Relaxed structures: LaLuO3

Superlattices of LaLuO3 and ScLuO3 were built with (0001) interfaces. Each has n planes of La and then n of Sc, and n was varied. Indices refer to the conventional cell of the ordered crystal (P3m1). Each stands free: its atoms and lattice relaxed, so the two kinds of layer share one in-plane lattice. The two pure crystals are given unstrained, in the same structure.

LaScLu2O6 (P3m1), 2 + 2 superlattice, unstable to distortion according to a learned potential, relaxed in PBE (VASP):
{"group": "P3m1", "cell": {"a": 3.635, "c": 23.237}, "sites": [["La", "1b", "1/3", "2/3", 0.5521], ["La", "1b", "1/3", "2/3", 0.8187], ["Lu", "1a", 0, 0, 0.1865], ["Lu", "1a", 0, 0, 0.42], ["Lu", "1a", 0, 0, 0.6865], ["Lu", "1a", 0, 0, 0.9531], ["O", "1a", 0, 0, 0.0921], ["O", "1a", 0, 0, 0.3257], ["O", "1a", 0, 0, 0.5884], ["O", "1a", 0, 0, 0.855], ["O", "1b", "1/3", "2/3", 0.163], ["O", "1b", "1/3", "2/3", 0.3967], ["O", "1b", "1/3", "2/3", 0.6631], ["O", "1b", "1/3", "2/3", 0.9296], ["O", "1c", "2/3", "1/3", 0.0142], ["O", "1c", "2/3", "1/3", 0.2475], ["O", "1c", "2/3", "1/3", 0.4831], ["O", "1c", "2/3", "1/3", 0.7498], ["Sc", "1b", "1/3", "2/3", 0.0706], ["Sc", "1b", "1/3", "2/3", 0.3042]]}
